Relaxed structures: HfTiIr2Si4

Biaxial strain was applied to HfTiIr2Si4 in the (001) plane. Positive strain is tensile. Indices refer to the conventional cell of the ordered crystal (Pm). The atoms and the rest of the lattice relaxed, so that the only stress is the imposed one.

HfTiIr2Si4 (Pm), -2% biaxial strain in the (001) plane, relaxed in PBEsol:
{"group": "Pm", "cell": {"a": 4.594, "b": 3.788, "c": 6.563, "beta": 90.75}, "sites": [["Hf", "1a", 0.6475, 0, 0.6898], ["Ir", "1b", 0.109, 0.5, 0.817], ["Ir", "1b", 0.3909, 0.5, 0.315], ["Si", "1a", 0.1675, 0, 0.527], ["Si", "1a", 0.3264, 0, 0.0459], ["Si", "1b", 0.6289, 0.5, 0.9717], ["Si", "1b", 0.8762, 0.5, 0.4515], ["Ti", "1a", 0.8536, 0, 0.1821]]}

HfTiIr2Si4 (Pm), -1% biaxial strain in the (001) plane, relaxed in PBEsol:
{"group": "Pm", "cell": {"a": 4.64, "b": 3.826, "c": 6.483, "beta": 90.83}, "sites": [["Hf", "1a", 0.6472, 0, 0.688], ["Ir", "1b", 0.1066, 0.5, 0.8167], ["Ir", "1b", 0.3934, 0.5, 0.3156], ["Si", "1a", 0.1658, 0, 0.5294], ["Si", "1a", 0.3278, 0, 0.048], ["Si", "1b", 0.6273, 0.5, 0.9707], ["Si", "1b", 0.8783, 0.5, 0.4508], ["Ti", "1a", 0.8537, 0, 0.1807]]}

HfTiIr2Si4 (Pm), +1% biaxial strain in the (001) plane, relaxed in PBEsol:
{"group": "Pm", "cell": {"a": 4.734, "b": 3.904, "c": 6.33, "beta": 90.98}, "sites": [["Hf", "1a", 0.6467, 0, 0.6843], ["Ir", "1b", 0.1028, 0.5, 0.8168], ["Ir", "1b", 0.3978, 0.5, 0.3165], ["Si", "1a", 0.1627, 0, 0.5341], ["Si", "1a", 0.3299, 0, 0.0522], ["Si", "1b", 0.6254, 0.5, 0.9688], ["Si", "1b", 0.8815, 0.5, 0.4491], ["Ti", "1a", 0.8532, 0, 0.1782]]}

HfTiIr2Si4 (Pm), +2% biaxial strain in the (001) plane, relaxed in PBEsol:
{"group": "Pm", "cell": {"a": 4.781, "b": 3.942, "c": 6.257, "beta": 91.06}, "sites": [["Hf", "1a", 0.6462, 0, 0.6823], ["Ir", "1b", 0.1009, 0.5, 0.8173], ["Ir", "1b", 0.3999, 0.5, 0.3165], ["Si", "1a", 0.161, 0, 0.5366], ["Si", "1a", 0.3311, 0, 0.0544], ["Si", "1b", 0.6249, 0.5, 0.9677], ["Si", "1b", 0.8827, 0.5, 0.4482], ["Ti", "1a", 0.8534, 0, 0.177]]}

HfTiIr2Si4 (Pm), +2% biaxial strain in the (001) plane, other dimensions held, relaxed in PBEsol:
{"group": "Pm", "cell": {"a": 4.781, "b": 3.942, "c": 6.406, "beta": 90.92}, "sites": [["Hf", "1a", 0.6465, 0, 0.6844], ["Ir", "1b", 0.0971, 0.5, 0.8151], ["Ir", "1b", 0.4028, 0.5, 0.3157], ["Si", "1a", 0.163, 0, 0.5348], ["Si", "1a", 0.3306, 0, 0.0545], ["Si", "1b", 0.6227, 0.5, 0.9682], ["Si", "1b", 0.8834, 0.5, 0.4493], ["Ti", "1a", 0.8538, 0, 0.178]]}
